Crystal record: Ba2Pt3HgSn4 (P-4m2)

Ba2Pt3HgSn4 was derived from Ba2Pt3AgSn4 (P-4m2) by replacing Ag by Hg.

r2SCAN: meta-GGA DFT (our DFT code), gave the structure
HSE06: hybrid DFT (our DFT code), relaxed for itself
PBEsol: plane-wave DFT (our DFT code), relaxed for itself
r2SCAN+D3(BJ)+SOC: meta-GGA DFT (our DFT code), relaxed for itself

Computing times, on virtual CPUs of a shared AMD EPYC server
Method | k-points | One run
r2SCAN (our DFT code) | 7×7×3 | 1.7 min on 1 CPU
r2SCAN (GPAW) | 7×7×3 | not given
PBEsol (our DFT code) | 7×7×3 | 55 s on 1 CPU
MS-PBEl (VASP) | 7×7×3 | not given
r2SCAN+D3(BJ)+SOC (our DFT code) | 7×7×3 | 2 min on 2 CPUs
HSE06 (our DFT code) | 7×7×3 | 78 s on 8 CPUs
HSEsol+SOC (our DFT code) | 7×7×3 | 3.9 min on 16 CPUs
One run is the wall time to compute the 10-atom cell from scratch, at fixed geometry with those k-points, plus any analysis of its bands, orbitals and charges, which differs between methods.

HSE06 tends to make a metal's bands too wide and its moments too large, so a GGA is often nearer to measurement. The density of states is a broadened average over interpolated bands, and can be 20% or more from the value at the Fermi level itself.

data_Ba2Pt3HgSn4
_symmetry_space_group_name_H-M 'P-4m2'
_symmetry_Int_Tables_number 115
_cell_length_a 4.822
_cell_length_b 4.822
_cell_length_c 10.827
_cell_angle_alpha 90
_cell_angle_beta 90
_cell_angle_gamma 90
loop_
_atom_site_label
_atom_site_fract_x
_atom_site_fract_y
_atom_site_fract_z
Hg1 0.5 0.5 0
Sn1 0.5 0.5 0.5
Sn2 0 0 0.5
Sn3 0.5 0 0.1352
Ba1 0 0.5 0.2481
Pt1 0 0 0
Pt2 0.5 0 0.3834

Formation energy (eV/atom): r2SCAN gives −0.756, HSE06 gives −0.781, PBEsol gives −0.730, r2SCAN+D3(BJ)+SOC gives −0.753
Volume per atom (Å³): r2SCAN gives 25.18, HSE06 gives 25.03, PBEsol gives 24.50, r2SCAN+D3(BJ)+SOC gives 24.64
Density of states at E_F (states/eV per atom): r2SCAN gives 0.42, HSE06 gives 0.35, PBEsol gives 0.44, r2SCAN+D3(BJ)+SOC gives 0.41
Highest phonon at Γ (cm⁻¹): PBEsol gives 176

It has no band gap in r2SCAN. It has none in HSE06 or HSEsol+SOC either. With 10×10×4 k-points in place of 7×7×3, r2SCAN gives a density of states at E_F of 0.47 states/eV per atom.

At 0 K, PBEsol finds a vibration that is very soft or unstable.